HfSi3S8 (C2/m)

HfSi3S8 was modelled from HfTi3O8 (C2/m; itself made from TiO2 by substitution) by replacing Ti by Si, then replacing O by S.

How was it computed?
VASP relaxed the cell in r2SCAN, with PBE PAW potentials (Si, S, Hf_pv), a 520 eV cutoff, Gaussian smearing of 0.1 eV. That geometry also served for the hybrid HSE06@PBE (GPAW). A copy was also relaxed with PBEsol (Quantum ESPRESSO).

Computing times, on virtual CPUs of a shared Intel Xeon server
Method | k-points | One run
r2SCAN (VASP) | 6×6×6 | not given
r2SCAN (GPAW) | 6×6×6 | 15 min on 8 CPUs
PBEsol (Quantum ESPRESSO) | 6×6×6 | not given
TPSS (VASP) | 6×6×6 | not given
HSE06@PBE (GPAW) | 3×3×4 | 8.1 min on 4 CPUs
One run is the wall time to compute the 12-atom cell from scratch, at fixed geometry with those k-points, plus any analysis of its bands, orbitals and charges, which differs between methods.

A machine-learned potential finds that this structure, once disturbed, distorts and gains at least 149 meV per atom. The formation energy's elemental references include the S8 molecule.

Where are the atoms?
data_HfSi3S8
_symmetry_space_group_name_H-M 'C2/m'
_symmetry_Int_Tables_number 12
_cell_length_a 11.649
_cell_length_b 6.893
_cell_length_c 5.453
_cell_angle_alpha 90
_cell_angle_beta 90.22
_cell_angle_gamma 90
loop_
_atom_site_label
_atom_site_fract_x
_atom_site_fract_y
_atom_site_fract_z
S1 0.081 0.2683 0.262
S2 0.3204 0 0.2458
S3 0.1688 0 0.7999
Si1 0 0.5 0.5
Si2 0.25 0.25 0
Hf1 0 0 0.5

What is known of its stability?
At 0 K, the machine-learned potential SevenNet-l3i5 finds it unstable, with imaginary vibration at the zone centre (down to 151i cm⁻¹).

What does the calculation predict?
Property | Method and value
Band gap (eV) | r2SCAN gives 0.66, HSE06@PBE gives 1.18, PBEsol gives 0.16
Formation energy (eV/atom) | r2SCAN gives −0.665, PBEsol gives −0.655
Volume per atom (Å³) | r2SCAN gives 18.24, PBEsol gives 17.76
Harmonic-mean electron mass (m_e) | r2SCAN gives 0.400

In r2SCAN the gap is indirect; the valence edge is mainly S p; the conduction edge is mainly Hf d and Si s.